Relaxed structures: Sc2In3Ga2N7

Hydrostatic pressure was applied to Sc2In3Ga2N7. The atoms and the lattice relaxed at each pressure.

Sc2In3Ga2N7 (I4mm), unstable to distortion according to a learned potential, relaxed in PBEsol (VASP):
{"group": "I4mm", "cell": {"a": 3.188, "c": 31.409}, "sites": [["Ga", "2a", 0, 0, 0.2874], ["Ga", "2a", 0, 0, 0.429], ["In", "2a", 0, 0, 0.1412], ["In", "2a", 0, 0, 0.7171], ["In", "2a", 0, 0, 0.8586], ["N", "2a", 0, 0, 0.0671], ["N", "2a", 0, 0, 0.2197], ["N", "2a", 0, 0, 0.36], ["N", "2a", 0, 0, 0.4972], ["N", "2a", 0, 0, 0.6419], ["N", "2a", 0, 0, 0.7882], ["N", "2a", 0, 0, 0.9289], ["Sc", "2a", 0, 0, 0.5674], ["Sc", "2a", 0, 0, 0.9961]]}

Sc2In3Ga2N7 (I4mm), at 2 GPa, relaxed in r2SCAN (VASP):
{"group": "I4mm", "cell": {"a": 3.191, "c": 31.387}, "sites": [["Ga", "2a", 0, 0, 0.2877], ["Ga", "2a", 0, 0, 0.4285], ["In", "2a", 0, 0, 0.1418], ["In", "2a", 0, 0, 0.7175], ["In", "2a", 0, 0, 0.8584], ["N", "2a", 0, 0, 0.0675], ["N", "2a", 0, 0, 0.2198], ["N", "2a", 0, 0, 0.3595], ["N", "2a", 0, 0, 0.4968], ["N", "2a", 0, 0, 0.6422], ["N", "2a", 0, 0, 0.7882], ["N", "2a", 0, 0, 0.9285], ["Sc", "2a", 0, 0, 0.5678], ["Sc", "2a", 0, 0, 0.9958]]}

Sc2In3Ga2N7 (I4mm), at 2 GPa, relaxed in PBEsol (VASP):
{"group": "I4mm", "cell": {"a": 3.177, "c": 31.3}, "sites": [["Ga", "2a", 0, 0, 0.2875], ["Ga", "2a", 0, 0, 0.4291], ["In", "2a", 0, 0, 0.1413], ["In", "2a", 0, 0, 0.7171], ["In", "2a", 0, 0, 0.8586], ["N", "2a", 0, 0, 0.0672], ["N", "2a", 0, 0, 0.2196], ["N", "2a", 0, 0, 0.3598], ["N", "2a", 0, 0, 0.4973], ["N", "2a", 0, 0, 0.6419], ["N", "2a", 0, 0, 0.7881], ["N", "2a", 0, 0, 0.9289], ["Sc", "2a", 0, 0, 0.5675], ["Sc", "2a", 0, 0, 0.9962]]}

Sc2In3Ga2N7 (I4mm), at 4 GPa, relaxed in r2SCAN (VASP):
{"group": "I4mm", "cell": {"a": 3.181, "c": 31.289}, "sites": [["Ga", "2a", 0, 0, 0.2877], ["Ga", "2a", 0, 0, 0.4285], ["In", "2a", 0, 0, 0.1419], ["In", "2a", 0, 0, 0.7175], ["In", "2a", 0, 0, 0.8583], ["N", "2a", 0, 0, 0.0676], ["N", "2a", 0, 0, 0.2197], ["N", "2a", 0, 0, 0.3594], ["N", "2a", 0, 0, 0.4968], ["N", "2a", 0, 0, 0.6422], ["N", "2a", 0, 0, 0.7881], ["N", "2a", 0, 0, 0.9285], ["Sc", "2a", 0, 0, 0.5679], ["Sc", "2a", 0, 0, 0.9959]]}

Sc2In3Ga2N7 (I4mm), at 4 GPa, relaxed in PBEsol (VASP):
{"group": "I4mm", "cell": {"a": 3.167, "c": 31.198}, "sites": [["Ga", "2a", 0, 0, 0.2875], ["Ga", "2a", 0, 0, 0.4291], ["In", "2a", 0, 0, 0.1413], ["In", "2a", 0, 0, 0.717], ["In", "2a", 0, 0, 0.8585], ["N", "2a", 0, 0, 0.0672], ["N", "2a", 0, 0, 0.2195], ["N", "2a", 0, 0, 0.3597], ["N", "2a", 0, 0, 0.4973], ["N", "2a", 0, 0, 0.6419], ["N", "2a", 0, 0, 0.7881], ["N", "2a", 0, 0, 0.9289], ["Sc", "2a", 0, 0, 0.5677], ["Sc", "2a", 0, 0, 0.9963]]}

Sc2In3Ga2N7 (I4mm), at 6 GPa, relaxed in r2SCAN (VASP):
{"group": "I4mm", "cell": {"a": 3.171, "c": 31.198}, "sites": [["Ga", "2a", 0, 0, 0.2878], ["Ga", "2a", 0, 0, 0.4286], ["In", "2a", 0, 0, 0.1419], ["In", "2a", 0, 0, 0.7174], ["In", "2a", 0, 0, 0.8583], ["N", "2a", 0, 0, 0.0676], ["N", "2a", 0, 0, 0.2196], ["N", "2a", 0, 0, 0.3593], ["N", "2a", 0, 0, 0.4968], ["N", "2a", 0, 0, 0.6422], ["N", "2a", 0, 0, 0.7881], ["N", "2a", 0, 0, 0.9285], ["Sc", "2a", 0, 0, 0.568], ["Sc", "2a", 0, 0, 0.996]]}

Sc2In3Ga2N7 (I4mm), at 6 GPa, relaxed in PBEsol (VASP):
{"group": "I4mm", "cell": {"a": 3.157, "c": 31.102}, "sites": [["Ga", "2a", 0, 0, 0.2876], ["Ga", "2a", 0, 0, 0.4292], ["In", "2a", 0, 0, 0.1414], ["In", "2a", 0, 0, 0.717], ["In", "2a", 0, 0, 0.8585], ["N", "2a", 0, 0, 0.0673], ["N", "2a", 0, 0, 0.2194], ["N", "2a", 0, 0, 0.3596], ["N", "2a", 0, 0, 0.4973], ["N", "2a", 0, 0, 0.6419], ["N", "2a", 0, 0, 0.788], ["N", "2a", 0, 0, 0.9289], ["Sc", "2a", 0, 0, 0.5678], ["Sc", "2a", 0, 0, 0.9964]]}
